Relaxed structures: Nb4NiSi

In Nb4NiSi, one Ni atom in 4 was replaced by Cu or Pt. All runs used one cell of 24 atoms, in which the atoms and the lattice relaxed.

Nb4NiSi (P4/mcc), relaxed in PBEsol (VASP):
{"group": "P4/mcc", "cell": {"a": 6.163, "c": 4.924}, "sites": [["Nb", "8m", 0.1545, 0.337, 0], ["Ni", "2a", 0, 0, 0.25], ["Si", "2c", 0.5, 0.5, 0.25]]}

Nb4NiSi (P4/mcc), relaxed in SCAN (VASP):
{"group": "P4/mcc", "cell": {"a": 6.232, "c": 4.947}, "sites": [["Nb", "8m", 0.1546, 0.3352, 0], ["Ni", "2a", 0, 0, 0.25], ["Si", "2c", 0.5, 0.5, 0.25]]}

Cu substituting for Ni in Nb4NiSi (P4/mcc), 1 in 4, relaxed in PBEsol (VASP):
{"group": "I422", "cell": {"a": 8.723, "c": 9.866}, "sites": [["Cu", "2b", 0, 0, 0.5], ["Nb", "16k", 0.0913, 0.2465, 0.8756], ["Nb", "16k", 0.0914, 0.2475, 0.3734], ["Ni", "2a", 0, 0, 0], ["Ni", "4e", 0, 0, 0.2487], ["Si", "4c", 0, 0.5, 0], ["Si", "4d", 0, 0.5, 0.25]]}

Pt substituting for Ni in Nb4NiSi (P4/mcc), 1 in 4, relaxed in PBEsol (VASP):
{"group": "I422", "cell": {"a": 8.764, "c": 9.911}, "sites": [["Nb", "16k", 0.0903, 0.2459, 0.8752], ["Nb", "16k", 0.0933, 0.2509, 0.3718], ["Ni", "2a", 0, 0, 0], ["Ni", "4e", 0, 0, 0.2465], ["Pt", "2b", 0, 0, 0.5], ["Si", "4c", 0, 0.5, 0], ["Si", "4d", 0, 0.5, 0.25]]}

Pt substituting for Ni in Nb4NiSi (P4/mcc), 1 in 4, relaxed in SCAN (VASP):
{"group": "I422", "cell": {"a": 8.856, "c": 9.953}, "sites": [["Nb", "16k", 0.0894, 0.245, 0.875], ["Nb", "16k", 0.0918, 0.2497, 0.3721], ["Ni", "2a", 0, 0, 0], ["Ni", "4e", 0, 0, 0.2472], ["Pt", "2b", 0, 0, 0.5], ["Si", "4c", 0, 0.5, 0], ["Si", "4d", 0, 0.5, 0.25]]}
